Crystal record: Sn3PbSSe2Te (Pmm2)

Sn3PbSSe2Te was derived from Pb4SSe2Te (Pmm2; itself made from PbSe by substitution) by replacing 75% of the Pb by Sn in an ordered pattern.

Our DFT code relaxed the cell in r2SCAN, with our DFT code's soft PAW datasets, plane waves to 500 eV, Gaussian smearing of 0.02 eV. A copy was also relaxed with PBEsol (our DFT code) and the machine-learned potential PET-OMat-S.

Computing times, on virtual CPUs of a shared AMD EPYC server
Method | k-points | One run
r2SCAN (our DFT code) | 6×4×3 | 55 s on 1 CPU
PBEsol (our DFT code) | 6×4×3 | 33 s on 1 CPU
mBJ (VASP) | 6×4×3 | not given
HSE06 (our DFT code) | 4×3×2 | 82 s on 1 CPU
PET-OMat-S | n/a | 1 s on 1 CPU
One run is the wall time to compute the 8-atom cell from scratch, at fixed geometry with those k-points, plus any analysis of its bands, orbitals and charges, which differs between methods. Semilocal runs correct the energies, forces and stresses of HSE06 (our DFT code) for a coarse k-mesh, and a single run's time leaves them out.

A machine-learned potential finds that this structure, once disturbed, distorts and gains at least 10 meV per atom. The formation energy's elemental references include the S8 molecule.

The crystal is orthorhombic (Pmm2). Its primitive cell in extended XYZ format, in Å:
8
Lattice="4.2837 0 0 0 6.1397 0 0 0 8.7633" pbc="T T T"
S 0 3.07 4.535
Se 0 3.07 0.059
Se 2.142 0 2.345
Te 2.142 0 6.682
Sn 0 0 0.047
Sn 0 0 4.251
Sn 2.142 3.07 6.3
Pb 2.142 3.07 2.071

Pb has 2 S at 3.27 and 4 Se at 2.94 to 3.08 Å.

Property | Method and value
Formation energy (eV/atom) | r2SCAN gives −0.416, PBEsol gives −0.413, PET-OMat-S gives −0.408
Volume per atom (Å³) | r2SCAN gives 28.81, PBEsol gives 27.31, PET-OMat-S gives 29.28

It has no band gap in r2SCAN.

The polar vibrations of monochalcogenides of Ge, Sn or Pb are sensitive to the pseudopotential, the basis and, with a narrow gap or none, the k-mesh. Under one functional, two programs can differ on them by tens of cm⁻¹, and even on whether the cell is stable, so a difference between methods needn't come from the functional. At 0 K, r2SCAN finds it unstable, with imaginary vibration at the zone centre (down to 115i cm⁻¹).